Relaxed structures: In2GaAs2Sb

In In2GaAs2Sb, one As atom in 8 (site 3 of 4) was replaced by P, S or Sn. All runs used one cell of 24 atoms, in which the atoms and the lattice relaxed.

In2GaAs2Sb (Pmm2), relaxed in r2SCAN+D3(BJ):
{"group": "Pmm2", "cell": {"a": 4.287, "b": 4.304, "c": 18.329}, "sites": [["As", "1a", 0, 0, 0.3211], ["As", "1d", 0.5, 0.5, 0.179], ["As", "1d", 0.5, 0.5, 0.4877], ["As", "1d", 0.5, 0.5, 0.8451], ["Ga", "1b", 0, 0.5, 0.2504], ["Ga", "1b", 0, 0.5, 0.9174], ["In", "1b", 0, 0.5, 0.5712], ["In", "1c", 0.5, 0, 0.0958], ["In", "1c", 0.5, 0, 0.4049], ["In", "1c", 0.5, 0, 0.7615], ["Sb", "1a", 0, 0, 0.6661], ["Sb", "1a", 0, 0, 0.9998]]}

In2GaAs2Sb (Pmm2), relaxed in HISS:
{"group": "Pmm2", "cell": {"a": 4.282, "b": 4.29, "c": 18.279}, "sites": [["As", "1a", 0, 0, 0.3219], ["As", "1d", 0.5, 0.5, 0.1785], ["As", "1d", 0.5, 0.5, 0.4883], ["As", "1d", 0.5, 0.5, 0.8446], ["Ga", "1b", 0, 0.5, 0.2503], ["Ga", "1b", 0, 0.5, 0.9173], ["In", "1b", 0, 0.5, 0.5716], ["In", "1c", 0.5, 0, 0.0952], ["In", "1c", 0.5, 0, 0.4053], ["In", "1c", 0.5, 0, 0.7609], ["Sb", "1a", 0, 0, 0], ["Sb", "1a", 0, 0, 0.6662]]}

P substituting for As (site 3 of 4) in In2GaAs2Sb (Pmm2), 1 in 8, relaxed in r2SCAN:
24
Lattice="4.3131 -4.2973 0 -4.3131 -4.2973 0 0 -4.2973 -18.3669" pbc="T T T"
In -0.009 -10.743 -16.6
In 0.009 -6.446 -16.6
As -2.157 -6.446 -15.075
As 2.157 -6.446 -15.052
Ga -2.157 -8.583 -13.741
Ga 2.157 -8.607 -13.741
As 0 -8.595 -12.432
As 0 -4.297 -12.432
In -0.038 -10.743 -10.887
In 0.038 -6.446 -10.887
As -2.157 -6.446 -9.402
P 2.157 -6.446 -9.414
In 2.157 -4.347 -7.918
In -2.157 -4.248 -7.918
Sb 0 -8.595 -6.167
Sb 0 -4.297 -6.167
In -0.016 -6.446 -4.408
In 0.016 -2.149 -4.408
As 2.157 -6.446 -2.878
As -2.157 -6.446 -2.849
Ga -2.157 -4.288 -1.526
Ga 2.157 -4.307 -1.526
Sb 0 -8.595 -0.004
Sb 0 -4.297 -0.004

P substituting for As (site 3 of 4) in In2GaAs2Sb (Pmm2), 1 in 8, relaxed in PBEsol:
24
Lattice="4.2988 -4.2826 0 -4.2988 -4.2826 0 0 -4.2826 -18.2783" pbc="T T T"
In -0.011 -10.706 -16.52
In 0.011 -6.424 -16.52
As -2.149 -6.424 -15.005
As 2.149 -6.424 -14.977
Ga -2.149 -8.552 -13.674
Ga 2.149 -8.579 -13.674
As 0 -8.565 -12.37
As 0 -4.283 -12.37
In -0.039 -10.706 -10.832
In 0.039 -6.424 -10.832
As -2.149 -6.424 -9.353
P 2.149 -6.424 -9.368
In 2.149 -4.335 -7.88
In -2.149 -4.23 -7.88
Sb 0 -8.565 -6.139
Sb 0 -4.283 -6.139
In -0.019 -6.424 -4.388
In 0.019 -2.141 -4.388
As 2.149 -6.424 -2.869
As -2.149 -6.424 -2.834
Ga -2.149 -4.271 -1.521
Ga 2.149 -4.294 -1.521
Sb 0 -4.283 -0.003
Sb 0 0 -0.003

P substituting for As (site 3 of 4) in In2GaAs2Sb (Pmm2), 1 in 8, relaxed in HSE06:
24
Lattice="4.3064 -4.3025 0 -4.3064 -4.3025 0 0 -4.3025 -18.321" pbc="T T T"
In -0.009 -10.756 -16.571
In 0.009 -6.454 -16.571
As -2.153 -6.454 -15.044
As 2.153 -6.454 -15.02
Ga -2.153 -8.593 -13.71
Ga 2.153 -8.617 -13.71
As 0 -8.605 -12.391
As 0 -4.303 -12.391
In -0.037 -10.756 -10.855
In 0.037 -6.454 -10.855
As -2.153 -6.454 -9.368
P 2.153 -6.454 -9.383
In 2.153 -4.354 -7.891
In -2.153 -4.251 -7.891
Sb 0 -8.605 -6.149
Sb 0 -4.303 -6.149
In -0.017 -6.454 -4.408
In 0.017 -2.151 -4.408
As 2.153 -6.454 -2.877
As -2.153 -6.454 -2.846
Ga -2.153 -4.293 -1.524
Ga 2.153 -4.312 -1.524
Sb 0 -4.303 0.001
Sb 0 0 0.001

P substituting for As (site 3 of 4) in In2GaAs2Sb (Pmm2), 1 in 8, relaxed in HISS:
24
Lattice="4.2811 -4.2678 0 -4.2811 -4.2678 0 0 -4.2678 -18.2391" pbc="T T T"
In -0.008 -10.669 -16.492
In 0.008 -6.402 -16.492
As -2.141 -6.402 -14.976
As 2.141 -6.402 -14.955
Ga -2.141 -8.524 -13.646
Ga 2.141 -8.547 -13.646
As 0 -8.536 -12.337
As 0 -4.268 -12.337
In -0.038 -10.669 -10.804
In 0.038 -6.402 -10.804
As -2.141 -6.402 -9.329
P 2.141 -6.402 -9.34
In 2.141 -4.317 -7.856
In -2.141 -4.219 -7.856
Sb 0 -8.536 -6.123
Sb 0 -4.268 -6.123
In -0.015 -6.402 -4.385
In 0.015 -2.134 -4.385
As 2.141 -6.402 -2.864
As -2.141 -6.402 -2.838
Ga -2.141 -4.26 -1.518
Ga 2.141 -4.276 -1.518
Sb 0 -4.268 -0.003
Sb 0 0 -0.003

S substituting for As (site 3 of 4) in In2GaAs2Sb (Pmm2), 1 in 8, relaxed in r2SCAN:
24
Lattice="4.3476 -4.323 0 -4.3476 -4.323 0 0 -4.323 -18.3671" pbc="T T T"
In -0.007 -10.808 -16.606
In 0.007 -6.485 -16.606
As -2.174 -6.485 -15.085
As 2.174 -6.485 -15.064
Ga 2.174 -8.657 -13.764
Ga -2.174 -8.635 -13.764
As 0 -8.646 -12.452
As 0 -4.323 -12.452
In 0.011 -10.808 -10.947
In -0.011 -6.485 -10.947
As -2.174 -6.485 -9.41
S 2.174 -6.485 -9.418
In -2.174 -4.327 -7.873
In 2.174 -4.319 -7.873
Sb 0 -8.646 -6.15
Sb 0 -4.323 -6.15
In -0.016 -6.485 -4.37
In 0.016 -2.162 -4.37
As 2.174 -6.485 -2.861
As -2.174 -6.485 -2.834
Ga -2.174 -4.315 -1.517
Ga 2.174 -4.331 -1.517
Sb 0 -8.646 -0.004
Sb 0 -4.323 -0.004

S substituting for As (site 3 of 4) in In2GaAs2Sb (Pmm2), 1 in 8, relaxed in PBEsol:
24
Lattice="4.3313 -4.3063 0 -4.3313 -4.3063 0 0 -4.3063 -18.2764" pbc="T T T"
In -0.011 -10.766 -16.524
In 0.011 -6.459 -16.524
As -2.166 -6.459 -15.016
As 2.166 -6.459 -14.985
Ga -2.166 -8.597 -13.695
Ga 2.166 -8.628 -13.695
As 0 -8.613 -12.391
As 0 -4.306 -12.391
In 0.006 -10.766 -10.887
In -0.006 -6.459 -10.887
As -2.166 -6.459 -9.361
S 2.166 -6.459 -9.37
In -2.166 -4.304 -7.836
In 2.166 -4.309 -7.836
Sb 0 -8.613 -6.12
Sb 0 -4.306 -6.12
In -0.022 -6.459 -4.35
In 0.022 -2.153 -4.35
As 2.166 -6.459 -2.853
As -2.166 -6.459 -2.815
Ga -2.166 -4.294 -1.512
Ga 2.166 -4.319 -1.512
Sb 0 -8.613 -0.004
Sb 0 -4.306 -0.004

S substituting for As (site 3 of 4) in In2GaAs2Sb (Pmm2), 1 in 8, relaxed in HSE06:
24
Lattice="4.3476 -4.3243 0 -4.3476 -4.3243 0 0 -4.3243 -18.3781" pbc="T T T"
In -0.006 -10.811 -16.622
In 0.006 -6.486 -16.622
As -2.174 -6.486 -15.1
As 2.174 -6.486 -15.081
Ga 2.174 -8.66 -13.772
Ga -2.174 -8.638 -13.772
As 0 -8.649 -12.448
As 0 -4.324 -12.448
In 0.009 -10.811 -10.942
In -0.009 -6.486 -10.942
As -2.174 -6.486 -9.409
S 2.174 -6.486 -9.411
In -2.174 -4.328 -7.874
In 2.174 -4.321 -7.874
Sb 0 -8.649 -6.155
Sb 0 -4.324 -6.155
In -0.014 -6.486 -4.382
In 0.014 -2.162 -4.382
As 2.174 -6.486 -2.871
As -2.174 -6.486 -2.849
Ga -2.174 -4.317 -1.52
Ga 2.174 -4.332 -1.52
Sb 0 -8.649 -0.004
Sb 0 -4.324 -0.004

Sn substituting for As (site 3 of 4) in In2GaAs2Sb (Pmm2), 1 in 8, relaxed in r2SCAN:
24
Lattice="4.3108 -4.3075 0 -4.3108 -4.3075 0 0 -4.3075 -18.8118" pbc="T T T"
In 0.02 -10.769 -17.039
In -0.02 -6.461 -17.039
As -2.155 -6.461 -15.477
As 2.155 -6.461 -15.534
Ga -2.155 -8.643 -14.185
Ga 2.155 -8.587 -14.185
As 0 -8.615 -12.87
As 0 -4.307 -12.87
In 0.04 -10.769 -11.309
In -0.04 -6.461 -11.309
As -2.155 -6.461 -9.641
Sn 2.155 -6.461 -9.605
In -2.155 -4.388 -7.969
In 2.155 -4.227 -7.969
Sb 0 -8.615 -6.183
Sb 0 -4.307 -6.183
In 0.035 -6.461 -4.403
In -0.035 -2.154 -4.403
As -2.155 -6.461 -2.891
As 2.155 -6.461 -2.825
Ga -2.155 -4.327 -1.52
Ga 2.155 -4.288 -1.52
Sb 0 -4.307 0.001
Sb 0 0 0.001

Sn substituting for As (site 3 of 4) in In2GaAs2Sb (Pmm2), 1 in 8, relaxed in PBEsol:
24
Lattice="4.2983 -4.2913 0 -4.2983 -4.2913 0 0 -4.2913 -18.7209" pbc="T T T"
In 0.024 -10.728 -16.955
In -0.024 -6.437 -16.955
As 2.149 -6.437 -15.463
As -2.149 -6.437 -15.396
Ga -2.149 -8.614 -14.113
Ga 2.149 -8.552 -14.113
As 0 -8.583 -12.804
As 0 -4.291 -12.804
In 0.043 -10.728 -11.25
In -0.043 -6.437 -11.25
As -2.149 -6.437 -9.596
Sn 2.149 -6.437 -9.56
In -2.149 -4.374 -7.931
In 2.149 -4.208 -7.931
Sb 0 -8.583 -6.158
Sb 0 -4.291 -6.158
In 0.039 -6.437 -4.384
In -0.039 -2.146 -4.384
As -2.149 -6.437 -2.885
As 2.149 -6.437 -2.809
Ga -2.149 -4.315 -1.515
Ga 2.149 -4.268 -1.515
Sb 0 -4.291 0.002
Sb 0 0 0.002

Sn substituting for As (site 3 of 4) in In2GaAs2Sb (Pmm2), 1 in 8, relaxed in r2SCAN+D3(BJ):
24
Lattice="4.2884 -4.2837 0 -4.2884 -4.2837 0 0 -4.2837 -18.7279" pbc="T T T"
In 0.022 -10.709 -16.962
In -0.022 -6.426 -16.962
As 2.144 -6.426 -15.465
As -2.144 -6.426 -15.404
Ga -2.144 -8.597 -14.122
Ga 2.144 -8.538 -14.122
As 0 -8.567 -12.816
As 0 -4.284 -12.816
In 0.04 -10.709 -11.261
In -0.04 -6.426 -11.261
As -2.144 -6.426 -9.601
Sn 2.144 -6.426 -9.564
In -2.144 -4.366 -7.935
In 2.144 -4.202 -7.935
Sb 0 -8.567 -6.156
Sb 0 -4.284 -6.156
In 0.037 -6.426 -4.381
In -0.037 -2.142 -4.381
As -2.144 -6.426 -2.878
As 2.144 -6.426 -2.807
Ga -2.144 -4.305 -1.513
Ga 2.144 -4.262 -1.513
Sb 0 -4.284 0.001
Sb 0 0 0.001

Sn substituting for As (site 3 of 4) in In2GaAs2Sb (Pmm2), 1 in 8, relaxed in HSE06:
24
Lattice="4.3159 -4.3045 0 -4.3159 -4.3045 0 0 -4.3045 -18.8072" pbc="T T T"
Sb 0 -8.609 -18.805
Sb 0 -4.304 -18.805
In 0.02 -10.761 -17.04
In -0.02 -6.457 -17.04
As -2.158 -6.457 -15.482
As 2.158 -6.457 -15.538
Ga -2.158 -8.637 -14.18
Ga 2.158 -8.58 -14.18
As 0 -8.609 -12.859
As 0 -4.304 -12.859
In 0.042 -10.761 -11.299
In -0.042 -6.457 -11.299
As -2.158 -6.457 -9.632
Sn 2.158 -6.457 -9.603
In -2.158 -4.384 -7.958
In 2.158 -4.225 -7.958
Sb 0 -8.609 -6.184
Sb 0 -4.304 -6.184
In 0.033 -6.457 -4.407
In -0.033 -2.152 -4.407
As -2.158 -6.457 -2.898
As 2.158 -6.457 -2.836
Ga -2.158 -4.323 -1.519
Ga 2.158 -4.286 -1.519
